Computed properties of Sr5CaGa4As8 (C2)

This crystal was built from Ca3Ga2P4 (C2/c) by replacing P by As, then replacing 83.3% of the Ca by Sr in an ordered pattern.

Structure relaxed by HSE06 in a DFT program. Relaxed separately: r2SCAN and the machine-learned potential PET-MAD-S 1.6.

Computing times, on virtual CPUs of a shared AMD EPYC server
Method | k-points | One run
HSE06 | 3×3×3 | 1.8 min on 4 CPUs
r2SCAN | 3×3×3 | 1.7 min on 2 CPUs
r2SCAN+D3(BJ) | 3×3×3 | 79 s on 1 CPU
HISS | 3×3×3 | 2.6 min on 4 CPUs
PET-MAD-S 1.6 | n/a | under 1 s on 1 CPU
One run is the wall time to compute the 18-atom cell from scratch, at fixed geometry with those k-points, plus any analysis of its bands, orbitals and charges, which differs between methods. Semilocal runs correct the energies, forces and stresses of HSE06 and HISS for a coarse k-mesh, and a single run's time leaves them out.

The HSE06 k-mesh is coarse, which can put its gap about 0.05 eV off.

The crystal is monoclinic (C2). Its primitive cell in POSCAR format:
Sr5CaGa4As8
1.0
6.7188 -5.2522 0.0443
6.7188 5.2522 0.0443
-0.0768 0 6.7893
As Ca Sr Ga
8 1 5 4
Direct
0.7909 0.4375 0.4736
0.2066 0.5556 0.5252
0.5625 0.2091 0.0264
0.4444 0.7934 0.9748
0.0703 0.2393 0.9352
0.9309 0.7672 0.0768
0.7607 0.9297 0.5648
0.2328 0.0691 0.4232
0.899 0.101 0.25
0.0986 0.9014 0.75
0.7537 0.4973 0.9683
0.2497 0.5054 0.0336
0.5027 0.2463 0.5317
0.4946 0.7503 0.4664
0.0796 0.3209 0.5856
0.917 0.6731 0.4174
0.6791 0.9204 0.9144
0.3269 0.083 0.0826

Band gap (eV): HSE06 gives 1.35, r2SCAN gives 1.09
Formation energy (eV/atom): HSE06 gives −1.006, r2SCAN gives −1.065, PET-MAD-S 1.6 gives −1.065
Volume per atom (Å³): HSE06 gives 26.62, r2SCAN gives 26.54, PET-MAD-S 1.6 gives 26.47
Bulk modulus (GPa): PET-MAD-S 1.6 gives 47

In HSE06 the gap is indirect. PBEsol in a DFT program disagrees on the band gap, giving 0.65 eV.

At 0 K, HSE06 finds no imaginary vibration at the zone centre. Its HSE06 energy of mixing from Ca3Ga2As4 and Sr3Ga2As4 in the C2/c structure is −8 meV/atom.